Relaxed structures: PdNiGaAl

Films of PdNiGaAl with (110) faces were cut to different thicknesses. Each has the bulk's composition, and bare surfaces. The in-plane lattice was held at the bulk's, and all atoms relaxed.

The (110) surface of PdNiGaAl (P4mm), 4.2 Å film, relaxed in PBEsol (VASP):
8
Lattice="6.0004 0 0 0 4.1607 0 0 0 15.0805" pbc="T T F"
Ga 4.59 0 6.403
Al 1.439 0 6.521
Pd 2.999 2.08 6.501
Ni 5.973 2.08 6.638
Ni 5.973 0 8.442
Pd 2.999 0 8.579
Al 1.439 2.08 8.56
Ga 4.59 2.08 8.677

The (110) surface of PdNiGaAl (P4mm), 6.2 Å film, relaxed in PBEsol (VASP):
12
Lattice="6.0004 0 0 0 4.1607 0 0 0 17.1611" pbc="T T F"
Ga 4.629 0 6.321
Al 1.401 0 6.492
Pd 2.987 2.08 6.558
Ni 5.986 2.08 6.662
Pd 3.009 0 8.581
Ni 5.974 0 8.581
Al 1.427 2.08 8.581
Ga 4.587 2.08 8.581
Ni 5.986 2.08 10.499
Pd 2.987 2.08 10.603
Al 1.401 0 10.67
Ga 4.629 0 10.84

The (110) surface of PdNiGaAl (P4mm), 8.3 Å film, relaxed in PBEsol (VASP):
16
Lattice="6.0004 0 0 0 4.1607 0 0 0 19.2416" pbc="T T F"
Ga 4.629 0 6.313
Al 1.397 0 6.487
Pd 2.982 2.08 6.556
Ni 5.991 2.08 6.63
Ga 4.61 2.08 8.542
Pd 2.989 0 8.624
Ni 5.996 0 8.649
Al 1.408 2.08 8.555
Pd 2.989 2.08 10.618
Ni 5.996 2.08 10.593
Al 1.408 0 10.687
Ga 4.61 0 10.7
Ni 5.991 0 12.611
Pd 2.982 0 12.685
Al 1.397 2.08 12.754
Ga 4.629 2.08 12.929
